Relaxed structures: ScTaMn4

Biaxial strain was applied to ScTaMn4 in the (0001) plane. Positive strain is tensile. The atoms and the rest of the lattice relaxed, so that the only stress is the imposed one.

ScTaMn4 (P-6m2), +0.8% biaxial strain in the (0001) plane, relaxed in PBEsol (Quantum ESPRESSO):
{"group": "P-6m2", "cell": {"a": 4.81, "c": 7.804}, "sites": [["Mn", "2i", "2/3", "1/3", 0.253], ["Mn", "3j", 0.0091, 0.5045, 0], ["Mn", "3k", 0.323, 0.1615, 0.5], ["Sc", "2g", 0, 0, 0.1861], ["Ta", "2h", "1/3", "2/3", 0.3116]]}

ScTaMn4 (P-6m2), +1.6% biaxial strain in the (0001) plane, relaxed in PBEsol (Quantum ESPRESSO):
{"group": "P-6m2", "cell": {"a": 4.848, "c": 7.745}, "sites": [["Mn", "2i", "2/3", "1/3", 0.254], ["Mn", "3j", 0.0091, 0.5045, 0], ["Mn", "3k", 0.323, 0.1615, 0.5], ["Sc", "2g", 0, 0, 0.1865], ["Ta", "2h", "1/3", "2/3", 0.3111]]}

ScTaMn4 (P-6m2), +2.4% biaxial strain in the (0001) plane, relaxed in PBEsol (Quantum ESPRESSO):
{"group": "P-6m2", "cell": {"a": 4.887, "c": 7.681}, "sites": [["Mn", "2i", "2/3", "1/3", 0.2549], ["Mn", "3j", 0.0089, 0.5044, 0], ["Mn", "3k", 0.3233, 0.1616, 0.5], ["Sc", "2g", 0, 0, 0.1869], ["Ta", "2h", "1/3", "2/3", 0.3105]]}

ScTaMn4 (P-6m2), +2.4% biaxial strain in the (0001) plane, other dimensions held, relaxed in PBEsol (Quantum ESPRESSO):
{"group": "P-6m2", "cell": {"a": 4.887, "c": 7.866}, "sites": [["Mn", "2i", "2/3", "1/3", 0.2541], ["Mn", "3j", 0.0096, 0.5048, 0], ["Mn", "3k", 0.323, 0.1615, 0.5], ["Sc", "2g", 0, 0, 0.1867], ["Ta", "2h", "1/3", "2/3", 0.3118]]}
